Relaxed structures: FeCoNi

In FeCoNi, every Co atom was replaced by Mn or Pt. Each began in the structure of FeCoNi, and the atoms and the lattice relaxed within its symmetry.

FePtNi (P3m1), held on the lattice of FeCoNi, spin-polarized, relaxed in PBEsol (VASP):
{"group": "P3m1", "cell": {"a": 2.46, "c": 6.099}, "sites": [["Fe", "1a", 0, 0, 0.0142], ["Ni", "1b", "1/3", "2/3", 0.3191], ["Pt", "1c", "2/3", "1/3", 0.6667]]}
